Relaxed structures: IrCu6Al

Biaxial strain was applied to IrCu6Al in the (0001) plane. Positive strain is tensile. Indices refer to the conventional cell of the ordered crystal (R-3m). On the cubic axes of the simpler crystal in which Al and Ir aren't told apart, (0001) is of the type {111}. The atoms and the rest of the lattice relaxed, so that the only stress is the imposed one.

IrCu6Al (R-3m), relaxed in r2SCAN (VASP):
{"group": "R-3m", "cell": {"a": 4.092, "c": 20.21}, "sites": [["Al", "3a", 0, 0, 0], ["Cu", "6c", 0, 0, 0.122], ["Cu", "6c", 0, 0, 0.2481], ["Cu", "6c", 0, 0, 0.3734], ["Ir", "3b", 0, 0, 0.5]]}

IrCu6Al (R-3m), -1% biaxial strain in the (0001) plane, relaxed in r2SCAN (VASP):
{"group": "R-3m", "cell": {"a": 4.051, "c": 20.365}, "sites": [["Al", "3a", 0, 0, 0], ["Cu", "6c", 0, 0, 0.1214], ["Cu", "6c", 0, 0, 0.2483], ["Cu", "6c", 0, 0, 0.3738], ["Ir", "3b", 0, 0, 0.5]]}

IrCu6Al (R-3m), -1% biaxial strain in the (0001) plane, relaxed in LDA (VASP):
{"group": "R-3m", "cell": {"a": 4.0, "c": 20.133}, "sites": [["Al", "3a", 0, 0, 0], ["Cu", "6c", 0, 0, 0.1211], ["Cu", "6c", 0, 0, 0.2479], ["Cu", "6c", 0, 0, 0.3736], ["Ir", "3b", 0, 0, 0.5]]}

IrCu6Al (R-3m), -2% biaxial strain in the (0001) plane, relaxed in r2SCAN (VASP):
{"group": "R-3m", "cell": {"a": 4.01, "c": 20.543}, "sites": [["Al", "3a", 0, 0, 0], ["Cu", "6c", 0, 0, 0.1209], ["Cu", "6c", 0, 0, 0.2487], ["Cu", "6c", 0, 0, 0.3742], ["Ir", "3b", 0, 0, 0.5]]}

IrCu6Al (R-3m), -2% biaxial strain in the (0001) plane, relaxed in LDA (VASP):
{"group": "R-3m", "cell": {"a": 3.96, "c": 20.319}, "sites": [["Al", "3a", 0, 0, 0], ["Cu", "6c", 0, 0, 0.1205], ["Cu", "6c", 0, 0, 0.2482], ["Cu", "6c", 0, 0, 0.3741], ["Ir", "3b", 0, 0, 0.5]]}

IrCu6Al (R-3m), -3% biaxial strain in the (0001) plane, relaxed in r2SCAN (VASP):
{"group": "R-3m", "cell": {"a": 3.969, "c": 20.736}, "sites": [["Al", "3a", 0, 0, 0], ["Cu", "6c", 0, 0, 0.1201], ["Cu", "6c", 0, 0, 0.2489], ["Cu", "6c", 0, 0, 0.3745], ["Ir", "3b", 0, 0, 0.5]]}

IrCu6Al (R-3m), -3% biaxial strain in the (0001) plane, relaxed in LDA (VASP):
{"group": "R-3m", "cell": {"a": 3.92, "c": 20.517}, "sites": [["Al", "3a", 0, 0, 0], ["Cu", "6c", 0, 0, 0.1198], ["Cu", "6c", 0, 0, 0.2485], ["Cu", "6c", 0, 0, 0.3745], ["Ir", "3b", 0, 0, 0.5]]}

IrCu6Al (R-3m), -3% biaxial strain in the (0001) plane, other dimensions held, relaxed in r2SCAN (VASP):
{"group": "R-3m", "cell": {"a": 3.969, "c": 20.207}, "sites": [["Al", "3a", 0, 0, 0], ["Cu", "6c", 0, 0, 0.1205], ["Cu", "6c", 0, 0, 0.2487], ["Cu", "6c", 0, 0, 0.3735], ["Ir", "3b", 0, 0, 0.5]]}

IrCu6Al (R-3m), -3% biaxial strain in the (0001) plane, other dimensions held, relaxed in LDA (VASP):
{"group": "R-3m", "cell": {"a": 3.92, "c": 19.967}, "sites": [["Al", "3a", 0, 0, 0], ["Cu", "6c", 0, 0, 0.1202], ["Cu", "6c", 0, 0, 0.2484], ["Cu", "6c", 0, 0, 0.3734], ["Ir", "3b", 0, 0, 0.5]]}
